Relaxed structures: Mn5Ga6

In Mn5Ga6, every Ga atom was replaced by Al or Sn. Each began in the structure of Mn5Ga6, and the atoms and the lattice relaxed within its symmetry.

Mn5Ga6 (Immm), spin-polarized, relaxed in PBEsol:
{"group": "Immm", "cell": {"a": 4.043, "b": 6.154, "c": 11.775}, "sites": [["Ga", "4h", 0, 0.2124, 0.5], ["Ga", "8l", 0, 0.2727, 0.1536], ["Mn", "2a", 0, 0, 0], ["Mn", "4i", 0, 0, 0.3072], ["Mn", "4j", 0, 0.5, 0.3438]]}

Mn5Ga6 (Immm), spin-polarized, relaxed in HSE06 (doubtful):
{"group": "Immm", "cell": {"a": 4.449, "b": 6.161, "c": 13.316}, "sites": [["Ga", "4h", 0, 0.2141, 0.5], ["Ga", "8l", 0, 0.2714, 0.1543], ["Mn", "2a", 0, 0, 0], ["Mn", "4i", 0, 0, 0.3198], ["Mn", "4j", 0, 0.5, 0.3405]]}

Mn5Al6 (Immm), spin-polarized, relaxed in HSE06 (doubtful):
{"group": "Immm", "cell": {"a": 4.33, "b": 6.197, "c": 12.899}, "sites": [["Al", "4h", 0, 0.224, 0.5], ["Al", "8l", 0, 0.2648, 0.1582], ["Mn", "2a", 0, 0, 0], ["Mn", "4i", 0, 0, 0.3245], ["Mn", "4j", 0, 0.5, 0.3379]]}

Mn5Sn6 (Immm), spin-polarized, not the ground state, relaxed in r2SCAN (doubtful):
{"group": "Immm", "cell": {"a": 4.379, "b": 8.102, "c": 13.187}, "sites": [["Mn", "2a", 0, 0, 0], ["Mn", "4i", 0, 0, 0.3285], ["Mn", "4j", 0, 0.5, 0.3367], ["Sn", "4h", 0, 0.2376, 0.5], ["Sn", "8l", 0, 0.2544, 0.1648]]}

Mn5Sn6 (Immm), held on the lattice of Mn5Ga6, spin-polarized, relaxed in PBEsol:
{"group": "Immm", "cell": {"a": 4.043, "b": 6.154, "c": 11.775}, "sites": [["Mn", "2a", 0, 0, 0], ["Mn", "4i", 0, 0, 0.3216], ["Mn", "4j", 0, 0.5, 0.3404], ["Sn", "4h", 0, 0.2269, 0.5], ["Sn", "8l", 0, 0.2639, 0.161]]}

Mn5Sn6 (Immm), held on the lattice of Mn5Ga6, spin-polarized, relaxed in r2SCAN (doubtful):
{"group": "Immm", "cell": {"a": 4.155, "b": 6.284, "c": 12.279}, "sites": [["Mn", "2a", 0, 0, 0], ["Mn", "4i", 0, 0, 0.3157], ["Mn", "4j", 0, 0.5, 0.3399], ["Sn", "4h", 0, 0.2224, 0.5], ["Sn", "8l", 0, 0.2655, 0.16]]}

Mn5Sn6 (Immm), held on the lattice of Mn5Ga6, spin-polarized, relaxed in HSE06 (doubtful):
{"group": "Immm", "cell": {"a": 4.448, "b": 6.158, "c": 13.314}, "sites": [["Mn", "2a", 0, 0, 0], ["Mn", "4i", 0, 0, 0.3086], ["Mn", "4j", 0, 0.5, 0.3333], ["Sn", "4h", 0, 0.2266, 0.5], ["Sn", "8l", 0, 0.2666, 0.1536]]}
